Computed properties of SrPbRhO4 (I4mm)

The starting structure is that of Sr2RhO4 (I4/mmm), with 1/2 of the Sr replaced by Pb in one ordered arrangement.

Method
We optimised the atoms and lattice with plane-wave PBEsol in VASP, keeping the symmetry. We then ran SCAN (VASP) on the result. For comparison we relaxed it with the machine-learned potential MACE-MPA-0.

Computing times, on virtual CPUs of a shared server
Method | k-points | One run
PBEsol (VASP) | 9×9×9 | 2.5 min on 1 CPU
SCAN (VASP) | 9×9×9 | 3.1 min on 2 CPUs
MACE-MPA-0 | n/a | under 1 s on 1 CPU
One run is the wall time to compute the 7-atom cell from scratch, at fixed geometry with those k-points, plus any analysis of its bands, orbitals and charges, which differs between methods.

A machine-learned potential finds that this structure, once disturbed, distorts and gains at least 22 meV per atom. The density of states is a broadened average over interpolated bands, and can be 20% or more from the value at the Fermi level itself.

Structure
The crystal is tetragonal (I4mm). Its primitive cell in POSCAR format:
SrPbRhO4
1.0
0 -3.894 0
-3.894 0 0
1.947 -1.947 -6.2568
O Sr Rh Pb
4 1 1 1
Direct
0.8352 0.1648 0.3295
0.1584 0.8416 0.6832
0.5037 0.9963 0.9925
0.0037 0.4963 0.9925
0.3541 0.6459 0.2918
0.9979 0.0021 0.0043
0.6469 0.3531 0.7061

Properties
Method | Formation energy (eV/atom) | Volume per atom (Å³) | Density of states at E_F (states/eV per atom)
PBEsol | −1.518 | 13.55 | 0.56
MACE-MPA-0 | −1.551 | 14.39 | n/a
SCAN | n/a | n/a | 0.50

It has no band gap in PBEsol, and the states at the Fermi level are mainly Rh d and O p.

Stability
At 0 K, MACE-MPA-0 finds it unstable, with imaginary vibration at the zone centre (down to 58i cm⁻¹).